Relaxed structures from a DFT study of Ni on Si's site in SiC (F-43m)

They can include metastable forms, forms that only their symmetry keeps from distorting, and reference structures, such as a clean host or a free molecule. Many lattices were held, and may come from another functional.

A supercell with the defect (32 C, 1 Ni and 31 Si atoms, charge -1, net moment 3 μB), relaxed in r2SCAN:
64
Lattice="0 8.7081 0 -8.7081 0 0 0 0 8.7081" pbc="T T T"
Si -4.354 0 0
Ni 0 0 0
Si -6.536 2.172 0.006
Si -4.354 4.354 0
Si 0 4.354 0
Si -2.172 6.537 0.006
C -7.568 1.14 1.14
C -3.267 1.09 1.089
C -5.436 3.272 1.087
C -1.09 3.267 1.089
C -7.618 5.441 1.089
C -3.272 5.436 1.087
C -5.441 7.619 1.089
C -1.14 7.568 1.14
Si -6.536 0.006 2.171
Si -8.702 2.172 2.171
Si -4.355 2.176 2.176
Si -6.532 4.353 2.176
Si -2.176 4.356 2.176
Si -4.353 6.533 2.176
Si -0.006 6.537 2.171
Si -2.172 8.702 2.171
C -5.436 1.088 3.272
C -1.09 1.09 3.267
C -7.621 3.272 3.272
C -3.266 3.266 3.265
C -5.442 5.443 3.265
C -1.087 5.436 3.272
C -7.618 7.619 3.267
C -3.272 7.621 3.272
Si -4.354 0 4.354
Si 0 0 4.354
Si -6.532 2.176 4.352
Si -2.176 2.176 4.355
Si -4.354 4.354 4.354
Si 0 4.354 4.354
Si -6.532 6.533 4.355
Si -2.176 6.533 4.352
C -7.618 1.09 5.441
C -3.272 1.088 5.436
C -5.442 3.266 5.442
C -1.088 3.272 5.436
C -7.621 5.436 5.436
C -3.266 5.443 5.442
C -5.436 7.621 5.436
C -1.09 7.619 5.441
Si -2.172 0.006 6.536
Si -4.353 2.176 6.532
Si -0.006 2.172 6.536
Si -6.532 4.356 6.532
Si -2.176 4.353 6.532
Si -8.702 6.537 6.536
Si -4.355 6.533 6.532
Si -6.536 8.702 6.536
C -5.441 1.09 7.618
C -1.14 1.14 7.568
C -7.618 3.267 7.618
C -3.272 3.272 7.62
C -5.436 5.436 7.62
C -1.09 5.441 7.618
C -7.568 7.568 7.568
C -3.267 7.619 7.618
Si -2.172 2.172 8.702
Si -6.536 6.537 8.702

A supercell with the defect (108 C, 1 Ni and 107 Si atoms, charge -1, net moment 3 μB), relaxed in r2SCAN:
216
Lattice="0 13.0622 0 -13.0622 0 0 0 0 13.0622" pbc="T T T"
Si -8.714 0 0
Si -4.348 0 0
Ni 0.001 0.001 -0.001
Si -10.891 2.172 0.006
Si -6.531 2.177 0
Si 0 4.348 0
Si -8.706 4.356 0.001
Si -4.356 4.356 -0.001
Si -10.886 6.531 0
Si -6.531 6.531 0
Si -2.176 6.531 0
Si -8.706 8.706 -0.001
Si -4.356 8.706 0.001
Si 0 8.714 0
Si -6.531 10.886 0
Si -2.171 10.891 0.006
C -11.921 1.141 1.142
C -7.62 1.088 1.089
C -3.267 1.09 1.09
C -9.787 3.275 1.087
C -5.444 3.267 1.09
C -1.09 3.267 1.09
C -11.974 5.442 1.089
C -7.617 5.445 1.089
C -3.267 5.444 1.09
C -9.796 7.618 1.09
C -5.445 7.617 1.089
C -1.089 7.62 1.089
C -11.972 9.795 1.09
C -7.618 9.795 1.09
C -3.275 9.787 1.087
C -1.14 11.922 1.14
C -9.795 11.972 1.09
C -5.442 11.974 1.089
Si -10.891 0.006 2.171
Si -6.531 0 2.176
Si -13.057 2.171 2.171
Si -8.711 2.178 2.177
Si -4.352 2.175 2.175
Si -10.885 4.352 2.177
Si -6.531 4.354 2.177
Si -2.175 4.352 2.175
Si -8.708 6.531 2.177
Si -4.354 6.532 2.177
Si 0 6.531 2.176
Si -10.887 8.711 2.175
Si -6.531 8.708 2.177
Si -2.177 8.711 2.177
Si -8.71 10.887 2.175
Si -4.351 10.885 2.177
Si -0.006 10.891 2.171
Si -2.171 13.056 2.171
C -9.787 1.087 3.275
C -5.444 1.089 3.267
C -1.09 1.09 3.267
C -11.975 3.275 3.275
C -7.619 3.267 3.267
C -3.266 3.266 3.266
C -9.795 5.443 3.267
C -5.443 5.443 3.266
C -1.09 5.444 3.267
C -11.973 7.618 3.267
C -7.619 7.619 3.266
C -3.267 7.619 3.267
C -9.796 9.796 3.266
C -5.443 9.795 3.267
C -1.087 9.787 3.275
C -11.972 11.972 3.267
C -7.618 11.972 3.267
C -3.275 11.975 3.275
Si 0 0 4.348
Si -8.706 0.001 4.356
Si -4.356 -0.001 4.356
Si -10.885 2.177 4.352
Si -6.531 2.177 4.354
Si -2.175 2.175 4.352
Si -8.708 4.354 4.354
Si -4.353 4.354 4.353
Si 0.001 4.356 4.356
Si -10.885 6.531 4.354
Si -6.531 6.531 4.354
Si -2.177 6.532 4.354
Si -8.709 8.709 4.353
Si -4.354 8.709 4.354
Si -0.001 8.706 4.356
Si -10.887 10.887 4.352
Si -6.531 10.885 4.354
Si -2.177 10.885 4.351
C -11.974 1.088 5.442
C -7.617 1.089 5.445
C -3.267 1.089 5.444
C -9.796 3.267 5.444
C -5.443 3.266 5.443
C -1.09 3.267 5.444
C -11.973 5.445 5.445
C -7.619 5.443 5.443
C -3.266 5.443 5.443
C -9.796 7.619 5.443
C -5.443 7.619 5.443
C -1.089 7.617 5.445
C -11.973 9.795 5.444
C -7.619 9.796 5.443
C -3.267 9.795 5.443
C -9.796 11.972 5.444
C -5.445 11.973 5.445
C -1.089 11.974 5.442
Si -10.886 0 6.531
Si -6.531 0 6.531
Si -2.176 0 6.531
Si -8.708 2.177 6.531
Si -4.354 2.177 6.531
Si 0 2.177 6.531
Si -10.885 4.354 6.531
Si -6.531 4.354 6.531
Si -2.177 4.354 6.531
Si -8.708 6.531 6.531
Si -4.354 6.531 6.531
Si 0 6.531 6.531
Si -10.885 8.708 6.531
Si -6.531 8.708 6.531
Si -2.177 8.708 6.531
Si -8.708 10.885 6.531
Si -4.354 10.885 6.531
Si 0 10.886 6.531
C -9.796 1.089 7.619
C -5.445 1.089 7.617
C -1.089 1.088 7.62
C -11.973 3.267 7.619
C -7.62 3.266 7.62
C -3.267 3.267 7.619
C -9.796 5.443 7.62
C -5.443 5.443 7.619
C -1.089 5.445 7.617
C -11.973 7.617 7.617
C -7.619 7.619 7.619
C -3.266 7.619 7.619
C -9.795 9.795 7.619
C -5.443 9.796 7.619
C -1.09 9.795 7.618
C -11.974 11.973 7.62
C -7.617 11.973 7.617
C -3.267 11.972 7.618
Si -8.706 -0.001 8.706
Si -4.356 0.001 8.706
Si 0 0 8.714
Si -10.887 2.175 8.711
Si -6.531 2.177 8.708
Si -2.177 2.178 8.711
Si -8.709 4.353 8.709
Si -4.354 4.354 8.708
Si -0.001 4.356 8.706
Si -10.885 6.531 8.708
Si -6.531 6.531 8.708
Si -2.177 6.531 8.708
Si -8.708 8.708 8.708
Si -4.353 8.709 8.709
Si 0.001 8.706 8.706
Si -10.885 10.885 8.711
Si -6.531 10.885 8.708
Si -2.175 10.887 8.71
C -11.973 1.09 9.795
C -7.619 1.089 9.796
C -3.275 1.087 9.787
C -9.796 3.266 9.796
C -5.444 3.267 9.796
C -1.087 3.275 9.787
C -11.973 5.444 9.796
C -7.62 5.443 9.796
C -3.267 5.443 9.795
C -9.796 7.618 9.796
C -5.443 7.619 9.796
C -1.09 7.618 9.796
C -11.975 9.787 9.787
C -7.619 9.795 9.795
C -3.266 9.796 9.796
C -9.787 11.975 9.787
C -5.444 11.972 9.796
C -1.09 11.972 9.795
Si -6.531 0 10.886
Si -2.171 0.006 10.891
Si -8.711 2.175 10.887
Si -4.352 2.177 10.885
Si -0.006 2.172 10.891
Si -10.887 4.352 10.887
Si -6.531 4.354 10.885
Si -2.177 4.352 10.885
Si -8.708 6.531 10.885
Si -4.354 6.531 10.885
Si 0 6.531 10.886
Si -10.885 8.711 10.885
Si -6.531 8.708 10.885
Si -2.175 8.711 10.887
Si -13.057 10.891 10.891
Si -8.711 10.885 10.885
Si -4.352 10.887 10.887
Si -10.891 13.056 10.891
C -1.142 1.141 11.921
C -11.921 11.921 11.921
C -9.795 1.09 11.973
C -5.442 1.088 11.974
C -11.973 3.267 11.973
C -7.619 3.267 11.973
C -3.275 3.275 11.975
C -9.796 5.444 11.973
C -5.445 5.445 11.973
C -1.089 5.442 11.974
C -11.974 7.62 11.974
C -7.617 7.617 11.973
C -3.267 7.618 11.973
C -9.787 9.787 11.975
C -5.444 9.795 11.973
C -1.09 9.795 11.972
C -7.62 11.973 11.974
C -3.267 11.972 11.972
Si -2.171 2.171 13.057
Si -10.891 10.891 13.057

A supercell with the defect (32 C, 1 Ni and 31 Si atoms, charge -1, net moment 3 μB), relaxed in HSE06 with r2SCAN's correction to the forces for the k-mesh:
64
Lattice="0 8.6873 0 -8.6873 0 0 0 0 8.6873" pbc="T T T"
Si -6.518 2.169 0.005
Si -2.167 6.521 0.007
C -7.551 1.136 1.137
C -3.26 1.086 1.088
C -5.424 3.263 1.086
C -1.088 3.258 1.088
C -7.601 5.428 1.088
C -3.266 5.421 1.086
C -1.139 7.549 1.139
C -5.429 7.599 1.088
Si -6.519 0.007 2.167
Si -8.68 2.169 2.167
Si -4.344 2.171 2.17
Si -6.516 4.343 2.17
Si -2.17 4.346 2.17
Si -4.342 6.517 2.17
Si -0.007 6.521 2.167
Si -2.167 8.68 2.167
C -5.424 1.084 3.265
C -1.088 1.086 3.26
C -7.604 3.263 3.265
C -3.259 3.257 3.259
C -5.431 5.428 3.259
C -1.086 5.421 3.266
C -7.601 7.599 3.26
C -3.266 7.601 3.266
Si -8.686 0.001 4.343
Si -4.343 0.002 4.343
Si -6.516 2.172 4.341
Si -2.17 2.171 4.344
Si -8.686 4.344 4.343
Si -4.343 4.345 4.343
Si -6.516 6.518 4.344
Si -2.17 6.517 4.342
C -7.601 1.086 5.429
C -3.265 1.084 5.424
C -5.43 3.257 5.43
C -1.086 3.263 5.424
C -7.604 5.422 5.424
C -3.259 5.428 5.431
C -5.424 7.602 5.424
C -1.088 7.599 5.429
Si -2.167 0.007 6.519
Si -4.341 2.172 6.516
Si -0.005 2.169 6.518
Si -6.516 4.346 6.516
Si -2.17 4.343 6.516
Si -8.68 6.521 6.519
Si -4.344 6.518 6.516
Si -6.518 8.682 6.518
C -5.429 1.086 7.601
C -1.137 1.136 7.551
C -7.601 3.259 7.601
C -3.265 3.263 7.604
C -5.424 5.422 7.604
C -1.088 5.428 7.601
C -7.551 7.55 7.551
C -3.26 7.599 7.601
Ni -8.686 0.001 8.686
Si -4.343 0.001 8.686
Si -2.167 2.169 8.68
Si -8.686 4.345 8.686
Si -4.343 4.344 8.686
Si -6.519 6.521 8.68

A supercell with the defect (32 C, 1 Ni and 31 Si atoms, charge -1, net moment 3 μB), relaxed in PBEsol with r2SCAN's correction to the forces for the k-mesh:
64
Lattice="0 8.7165 0 -8.7165 0 0 0 0 8.7165" pbc="T T T"
Si -6.544 2.172 0.002
Si -4.357 4.359 0
Si -2.171 6.546 0
Ni -0.001 8.715 0.001
C -7.585 1.132 1.134
C -3.272 1.09 1.092
C -5.444 3.272 1.089
C -1.092 3.27 1.092
C -7.626 5.445 1.092
C -3.274 5.443 1.089
C -5.446 7.624 1.092
C -1.134 7.583 1.134
Si -6.544 0.004 2.171
Si -2.171 0 2.171
Si -8.713 2.173 2.171
Si -4.36 2.179 2.177
Si -6.538 4.357 2.177
Si -2.176 4.362 2.176
Si -4.355 6.54 2.176
Si 0 6.546 2.171
C -5.444 1.087 3.275
C -1.092 1.09 3.272
C -7.629 3.273 3.275
C -3.269 3.268 3.269
C -5.448 5.447 3.269
C -1.089 5.443 3.274
C -7.626 7.625 3.272
C -3.274 7.628 3.274
Si -8.716 0.001 4.358
Si -4.357 0 4.357
Si -6.538 2.178 4.355
Si -2.177 2.179 4.36
Si -4.357 4.359 4.357
Si 0 4.359 4.357
Si -6.538 6.54 4.36
Si -2.176 6.54 4.355
C -7.627 1.09 5.447
C -3.275 1.087 5.444
C -5.449 3.268 5.449
C -1.089 3.272 5.444
C -7.629 5.442 5.444
C -3.269 5.447 5.448
C -5.444 7.627 5.444
C -1.092 7.624 5.446
Si -2.171 0.004 6.544
Si -4.355 2.178 6.538
Si -0.002 2.172 6.544
Si -6.538 4.361 6.538
Si -2.177 4.357 6.538
Si -8.713 6.546 6.544
Si -4.36 6.54 6.538
Si -6.544 8.714 6.544
C -5.447 1.09 7.627
C -1.134 1.132 7.585
C -7.627 3.27 7.627
C -3.275 3.273 7.629
C -5.444 5.442 7.629
C -1.092 5.445 7.626
C -7.585 7.582 7.585
C -3.272 7.625 7.626
Si -4.357 0.001 8.716
Si -2.171 2.173 8.713
Si -8.716 4.359 8.716
Si -6.544 6.546 8.713
